Relaxed structures: CdZnSnO4

Biaxial strain was applied to CdZnSnO4 in the (010) plane. Positive strain is tensile. Indices refer to the conventional cell of the ordered crystal (Imma). The atoms and the rest of the lattice relaxed, so that the only stress is the imposed one.

CdZnSnO4 (Imma), -1.6% biaxial strain in the (010) plane, relaxed in PBEsol (VASP):
{"group": "Imma", "cell": {"a": 6.073, "b": 6.502, "c": 8.924}, "sites": [["Cd", "4c", 0.25, 0.25, 0.25], ["O", "8h", 0, 0.0037, 0.728], ["O", "8i", 0.2306, 0.25, 0.5064], ["Sn", "4b", 0, 0, 0.5], ["Zn", "4e", 0, 0.25, 0.8556]]}

CdZnSnO4 (Imma), -0.8% biaxial strain in the (010) plane, relaxed in PBEsol (VASP):
{"group": "Imma", "cell": {"a": 6.122, "b": 6.457, "c": 8.997}, "sites": [["Cd", "4c", 0.25, 0.25, 0.25], ["O", "8h", 0, 0.0036, 0.7269], ["O", "8i", 0.2307, 0.25, 0.5061], ["Sn", "4b", 0, 0, 0.5], ["Zn", "4e", 0, 0.25, 0.856]]}

CdZnSnO4 (Imma), +0.8% biaxial strain in the (010) plane, relaxed in PBEsol (VASP):
{"group": "Imma", "cell": {"a": 6.221, "b": 6.373, "c": 9.142}, "sites": [["Cd", "4c", 0.25, 0.25, 0.25], ["O", "8h", 0, 0.0032, 0.775], ["O", "8i", 0.2305, 0.25, 0.9944], ["Sn", "4a", 0, 0, 0], ["Zn", "4e", 0, 0.25, 0.644]]}

CdZnSnO4 (Imma), +1.6% biaxial strain in the (010) plane, relaxed in PBEsol (VASP):
{"group": "Imma", "cell": {"a": 6.27, "b": 6.336, "c": 9.215}, "sites": [["Cd", "4c", 0.25, 0.25, 0.25], ["O", "8h", 0, 0.0028, 0.7759], ["O", "8i", 0.2301, 0.25, 0.9946], ["Sn", "4a", 0, 0, 0], ["Zn", "4e", 0, 0.25, 0.6443]]}

CdZnSnO4 (Imma), +1.6% biaxial strain in the (010) plane, other dimensions held, relaxed in PBEsol (VASP):
{"group": "Imma", "cell": {"a": 6.27, "b": 6.414, "c": 9.215}, "sites": [["Cd", "4c", 0.25, 0.25, 0.25], ["O", "8h", 0, 0.0023, 0.7757], ["O", "8i", 0.229, 0.25, 0.9944], ["Sn", "4a", 0, 0, 0], ["Zn", "4e", 0, 0.25, 0.6457]]}
